Relaxed structures: Ta2NbWC4

In Ta2NbWC4, one Ta atom in 8 (site 2 of 2) was replaced by Zr or Bi. All runs used one cell of 32 atoms, in which the atoms and the lattice relaxed.

Zr substituting for Ta (site 2 of 2) in Ta2NbWC4 (P3m1), 1 in 8, relaxed in PBEsol (GPAW):
{"group": "P3m1", "cell": {"a": 6.229, "c": 10.57}, "sites": [["C", "1a", 0, 0, 0.2495], ["C", "1b", "1/3", "2/3", 0.5013], ["C", "1b", "1/3", "2/3", 0.9948], ["C", "1c", "2/3", "1/3", 0.7552], ["C", "3d", 0.0082, 0.5041, 0.2455], ["C", "3d", 0.1669, 0.3338, 0.7553], ["C", "3d", 0.3294, 0.1647, 0.503], ["C", "3d", 0.3332, 0.1666, 0.9949], ["Nb", "1c", "2/3", "1/3", 0.1081], ["Nb", "3d", 0.1675, 0.3349, 0.1111], ["Ta", "1a", 0, 0, 0.6213], ["Ta", "3d", 0.0003, 0.5001, 0.6192], ["Ta", "3d", 0.1665, 0.3329, 0.3839], ["W", "1a", 0, 0, 0.8884], ["W", "3d", 0.0008, 0.5004, 0.8874], ["Zr", "1c", "2/3", "1/3", 0.3805]]}

Bi substituting for Ta (site 2 of 2) in Ta2NbWC4 (P3m1), 1 in 8, relaxed in PBEsol (GPAW):
{"group": "P3m1", "cell": {"a": 6.258, "c": 10.683}, "sites": [["Bi", "1c", "2/3", "1/3", 0.3543], ["C", "1a", 0, 0, 0.2537], ["C", "1b", "1/3", "2/3", 0.5049], ["C", "1b", "1/3", "2/3", 0.9981], ["C", "1c", "2/3", "1/3", 0.757], ["C", "3d", 0.0324, 0.5162, 0.2408], ["C", "3d", 0.1668, 0.3337, 0.7561], ["C", "3d", 0.3288, 0.1644, 0.5069], ["C", "3d", 0.3322, 0.1661, 0.9912], ["Nb", "1c", "2/3", "1/3", 0.0935], ["Nb", "3d", 0.1685, 0.3371, 0.1133], ["Ta", "1a", 0, 0, 0.6297], ["Ta", "3d", 0.1651, 0.3302, 0.3896], ["Ta", "3d", 0.5007, 0.0013, 0.6219], ["W", "1a", 0, 0, 0.8909], ["W", "3d", 0.0124, 0.5062, 0.8862]]}
